Magnetic moments of Ca4Fe6O13 (Fmm2)

The starting structure is that of Ca4Al6O13 (I-43m), with Al replaced by Fe.

Method
VASP relaxed the atoms and the lattice in PBE+U, with PBE PAW potentials (O, Ca_pv, Fe_pv), a 520 eV cutoff, Gaussian smearing of 0.05 eV, U = 5.3 eV on Fe d and 4×4×4 k-points along the computed cell's own vectors. r2SCAN was run once at that geometry, with no U, from the same starting spins. The spins are collinear and spin–orbit coupling is left out, so no moment has an orbital part. An atom's moment is the part within a sphere round it, so the atoms' moments needn't add up to the cell's. In a test, such moments on V to Ni lay typically 0.2 to 0.4 μB from measured ordered moments. In a test, a search of spin orders like the one below ended with antiparallel spins for three in four known antiferromagnets, and with parallel ones for seven in eight ferromagnets.

Computing times, on virtual CPUs of a shared Intel Xeon server
Method | k-points | Work | Runs | Total CPU time
PBE+U (VASP) | 4×4×4 | 1 cell of 23 atoms, relaxed | 6 | 4.5 h
r2SCAN (VASP) | 4×4×4 | 1 cell of 23 atoms, fixed geometry | 1 | 2.1 h
A total includes any relaxation, mostly from another method's geometry, and further runs for band edges, spin states, other properties or references, whose cells and meshes can differ.

The relaxed crystal lies within 0.1 Å of the higher symmetry I-43m. In a test of crystals so near a higher symmetry, about one in twenty had stopped over 1 meV per atom short of its minimum. The PBE+U formation energy is against the pure elements, each relaxed by the same method but with no U on Fe. It includes the fitted corrections of Wang et al. (2021) that the Materials Project uses: −0.687 eV for each O and −2.256 eV for each Fe. In a test on known compounds, such values lay typically 0.05 eV per atom from measured enthalpies, and over 0.18 in one case of ten. It doesn't show whether the crystal is stable against other compounds.

Structure
The crystal is orthorhombic (Fmm2). Its 23-atom cell in fractional coordinates:
a, b, c = 7.931, 7.931, 7.943 Å; α, β, γ = 109.43°, 109.43°, 109.49°
O 0.0015 0.0015 0
O 0.5292 0.2695 0.5297
O 0.7316 0.258 0.2585
O 0.2597 0.2597 0.7303
O 0.7383 0.4716 0
O 0.9995 0.4731 0.7415
O 0.9994 0.7397 0.4703
O 0.2695 0.5292 0.5297
O 0.5295 0.5295 0.2697
O 0.4716 0.7383 0
O 0.258 0.7316 0.2585
O 0.4731 0.9995 0.7415
O 0.7397 0.9994 0.4703
Ca 0.9997 0.7025 0
Ca 0.7025 0.9997 0
Ca 0.9999 0.9999 0.7023
Ca 0.2977 0.2977 0.2977
Fe 0.7493 0.2493 0.5
Fe 0.7498 0.5005 0.2499
Fe 0.2506 0.5 0.7501
Fe 0.5005 0.7498 0.2499
Fe 0.5 0.2506 0.7501
Fe 0.2493 0.7493 0.5

Spin moments in μB, in the same order of atoms:
PBE+U: 0.00 0.00 0.24 0.00 0.00 0.24 0.00 0.00 0.00 0.00 −0.24 −0.24 0.00 0.00 0.00 0.00 0.00 4.21 4.18 4.18 −4.18 −4.18 −4.21
r2SCAN: 0.00 0.00 0.31 0.00 0.00 0.31 0.00 0.00 0.00 0.00 −0.31 −0.31 0.00 0.00 0.00 0.00 0.00 3.97 3.93 3.93 −3.93 −3.93 −3.97

Results
Net spin moment of the 23-atom cell: PBE+U gives 0.00 μB, r2SCAN gives 0.00 μB
Formation energy: PBE+U gives −2.234 eV/atom
Volume: PBE+U gives 16.73 Å³ per atom

In PBE+U the state given has antiparallel spins that cancel, and a gap at the computed k-points. Its spins started with sizes of 5 μB on Fe. The crystal was first relaxed from a start with parallel spins, and two other patterns of signs were then tried at that geometry. The lower lay 146 meV per atom of Fe below the first state, so it was relaxed in its turn and is the one given. The first had parallel spins, with a net moment of 30.00 μB for this cell. An order that wasn't tried may lie lower. The relaxation kept the symmetry of the atoms and their starting spins. Any distortions of under 0.02 Å were then averaged out. The crystal started in the space group I-43m and ended in Fmm2. That change may belong to this one state at 0 K, and need not be seen in a sample.